Relaxed structures: ScAg

Films of ScAg with (110) faces were cut to different thicknesses. Each has the bulk's composition, and bare surfaces. The in-plane lattice was held at the bulk's, and all atoms relaxed.

The (110) surface of ScAg (Pm-3m), 4.8 Å film, relaxed in PBEsol (Quantum ESPRESSO):
4
Lattice="3.381 0 0 0 4.7815 0 0 0 15.3921" pbc="T T F"
Sc 1.691 0 6.508
Ag 0 2.391 6.699
Ag 0 0 8.694
Sc 1.691 2.391 8.884
